Lu2ScTl9 (P-3m1)

Lu2ScTl9 was derived from Lu2ScIn9 (P-3m1; itself made from LuIn3 by substitution) by replacing In by Tl.

We optimised the atoms and lattice with plane-wave PBE in VASP, keeping the symmetry. For comparison we relaxed it with the machine-learned potential PET-MAD-S 1.6.

Computing times, on virtual CPUs of a shared server
Method | k-points | One run
PBE (VASP) | 6×6×4 | 4 min on 4 CPUs
MS2 (VASP) | 6×6×4 | 3.4 min on 12 CPUs
PET-MAD-S 1.6 | n/a | under 1 s on 1 CPU
One run is the wall time to compute the 12-atom cell from scratch, at fixed geometry with those k-points, plus any analysis of its bands, orbitals and charges, which differs between methods.

The density of states is a broadened average over interpolated bands, and can be 20% or more from the value at the Fermi level itself.

The crystal is trigonal (P-3m1). Its primitive cell in extended XYZ format, in Å:
12
Lattice="0 -5.7895 3.3426 0 5.7895 3.3426 -8.2256 0 0" pbc="T T T"
Sc 0 0 0
Tl -5.508 -0.958 5.025
Tl -2.717 0.958 5.025
Tl -2.717 3.873 3.343
Tl 0 -2.895 1.671
Tl -5.508 -0.958 1.66
Tl -5.508 -3.873 3.343
Tl -2.717 0.958 1.66
Tl 0 2.895 1.671
Tl 0 0 3.343
Lu -2.773 -1.93 3.343
Lu -5.453 1.93 3.343

Method | Formation energy (eV/atom) | Volume per atom (Å³) | Bulk modulus (GPa) | Density of states within 0.4 eV of E_F (states/eV per atom)
PBE | −0.100 | 26.53 | n/a | 0.52
PET-MAD-S 1.6 | −0.183 | 25.33 | 51 | n/a

It has no band gap in PBE.

At 0 K, PET-MAD-S 1.6 finds no imaginary vibration in a supercell of 48 atoms.